Relaxed structures: YGaGe2

Superlattices of YGaGe2 and YGaSi2 were built with (001) interfaces. Each has n planes of Ge and then n of Si, and n was varied. Each stands free: its atoms and lattice relaxed, so the two kinds of layer share one in-plane lattice. The two pure crystals are given unstrained, in the same structure.

YGaGe2 (P4/mmm), unstable to distortion according to a learned potential, relaxed in PBEsol:
{"group": "P4/mmm", "cell": {"a": 4.257, "c": 4.204}, "sites": [["Ga", "1c", 0.5, 0.5, 0], ["Ge", "2e", 0, 0.5, 0.5], ["Y", "1a", 0, 0, 0]]}

YGaGe2 (P4/mmm), unstable to distortion according to a learned potential, relaxed in HSE06:
{"group": "P4/mmm", "cell": {"a": 4.307, "c": 4.227}, "sites": [["Ga", "1c", 0.5, 0.5, 0], ["Ge", "2e", 0, 0.5, 0.5], ["Y", "1a", 0, 0, 0]]}

YGaSiGe (P4/mmm), 1 + 1 superlattice, unstable to distortion according to a learned potential, relaxed in PBEsol:
{"group": "P4/mmm", "cell": {"a": 4.198, "c": 8.345}, "sites": [["Ga", "2h", 0.5, 0.5, 0.2315], ["Ge", "2e", 0, 0.5, 0.5], ["Si", "2f", 0, 0.5, 0], ["Y", "2g", 0, 0, 0.2449]]}

YGaSiGe (P4/mmm), 1 + 1 superlattice, unstable to distortion according to a learned potential, relaxed in HSE06:
{"group": "P4/mmm", "cell": {"a": 4.24, "c": 8.417}, "sites": [["Ga", "2h", 0.5, 0.5, 0.2306], ["Ge", "2e", 0, 0.5, 0.5], ["Si", "2f", 0, 0.5, 0], ["Y", "2g", 0, 0, 0.2444]]}

YGaSiGe (P4/mmm), 2 + 2 superlattice, unstable to distortion according to a learned potential, relaxed in r2SCAN:
{"group": "P4/mmm", "cell": {"a": 4.251, "c": 16.843}, "sites": [["Ga", "1c", 0.5, 0.5, 0], ["Ga", "1d", 0.5, 0.5, 0.5], ["Ga", "2h", 0.5, 0.5, 0.2314], ["Ge", "4i", 0, 0.5, 0.3733], ["Si", "4i", 0, 0.5, 0.1228], ["Y", "1a", 0, 0, 0], ["Y", "1b", 0, 0, 0.5], ["Y", "2g", 0, 0, 0.2461]]}

YGaSiGe (P4/mmm), 2 + 2 superlattice, unstable to distortion according to a learned potential, relaxed in PBEsol:
{"group": "P4/mmm", "cell": {"a": 4.216, "c": 16.577}, "sites": [["Ga", "1c", 0.5, 0.5, 0], ["Ga", "1d", 0.5, 0.5, 0.5], ["Ga", "2h", 0.5, 0.5, 0.2358], ["Ge", "4i", 0, 0.5, 0.3726], ["Si", "4i", 0, 0.5, 0.1225], ["Y", "1a", 0, 0, 0], ["Y", "1b", 0, 0, 0.5], ["Y", "2g", 0, 0, 0.2449]]}

YGaSiGe (P4/mmm), 2 + 2 superlattice, unstable to distortion according to a learned potential, relaxed in HSE06:
{"group": "P4/mmm", "cell": {"a": 4.254, "c": 16.743}, "sites": [["Ga", "1c", 0.5, 0.5, 0], ["Ga", "1d", 0.5, 0.5, 0.5], ["Ga", "2h", 0.5, 0.5, 0.2346], ["Ge", "4i", 0, 0.5, 0.3727], ["Si", "4i", 0, 0.5, 0.1224], ["Y", "1a", 0, 0, 0], ["Y", "1b", 0, 0, 0.5], ["Y", "2g", 0, 0, 0.2448]]}

YGaSi2 (P4/mmm), unstable to distortion according to a learned potential, relaxed in PBEsol:
{"group": "P4/mmm", "cell": {"a": 4.16, "c": 4.097}, "sites": [["Ga", "1c", 0.5, 0.5, 0], ["Si", "2e", 0, 0.5, 0.5], ["Y", "1a", 0, 0, 0]]}

YGaSi2 (P4/mmm), unstable to distortion according to a learned potential, relaxed in HSE06:
{"group": "P4/mmm", "cell": {"a": 4.204, "c": 4.117}, "sites": [["Ga", "1c", 0.5, 0.5, 0], ["Si", "2e", 0, 0.5, 0.5], ["Y", "1a", 0, 0, 0]]}
